ZrHf2Se (Cmcm)

This crystal was modelled from ZrTi2S (Cmcm) by replacing Ti by Hf, then replacing S by Se.

Method
We optimised the atoms and lattice with plane-wave r2SCAN, keeping the symmetry. For comparison we relaxed it with the hybrid HSE12, PBEsol and the machine-learned potential PET-OMat-S.

Computing times, on virtual CPUs of a shared AMD EPYC server
Method | k-points | One run
r2SCAN | 10×10×4 | 2.3 min on 1 CPU
PBEsol | 10×10×4 | 64 s on 1 CPU
r2SCAN+SOC | 10×10×4 | 84 s on 4 CPUs
HSE12 | 8×8×3 | 62 s on 6 CPUs
PET-OMat-S | n/a | under 1 s on 1 CPU
One run is the wall time to compute the 8-atom cell from scratch, at fixed geometry with those k-points, plus any analysis of its bands, orbitals and charges, which differs between methods.

HSE12 tends to make a metal's bands too wide and its moments too large, so a GGA is often nearer to measurement. HSE12 is a refit of the screened hybrid HSE06, with more exact exchange. The density of states is a broadened average over interpolated bands, and can be 20% or more from the value at the Fermi level itself.

Structure
The crystal is orthorhombic (Cmcm). Its primitive cell in POSCAR format:
ZrHf2Se
1.0
1.8222 -5.13 0
1.8222 5.13 0
0 0 8.6628
Se Hf Zr
2 4 2
Direct
0.227 0.773 0.25
0.773 0.227 0.75
0.6359 0.3641 0.041
0.3641 0.6359 0.959
0.3641 0.6359 0.541
0.6359 0.3641 0.459
0.9422 0.0578 0.25
0.0578 0.9422 0.75

Stability
At 0 K, PBEsol finds no imaginary vibration at the zone centre.

Properties
Formation energy (eV/atom): r2SCAN gives −0.700, PBEsol gives −0.692, PET-OMat-S gives −0.593
Volume per atom (Å³): r2SCAN gives 20.24, HSE12 gives 20.19, PBEsol gives 19.66, PET-OMat-S gives 20.43
Bulk modulus (GPa): r2SCAN gives 125, PBEsol gives 130, PET-OMat-S gives 116
Density of states within 0.4 eV of E_F (states/eV per atom): r2SCAN gives 0.57, HSE12 gives 0.38, PBEsol gives 0.62
Shear modulus (GPa): r2SCAN gives 58, PBEsol gives 58, PET-OMat-S gives 47
Debye temperature from elasticity (K): r2SCAN gives 284, PBEsol gives 283, PET-OMat-S gives 256

It has no band gap in r2SCAN, and the states at the Fermi level are mainly Hf d and Zr d. It has none in HSE12 either.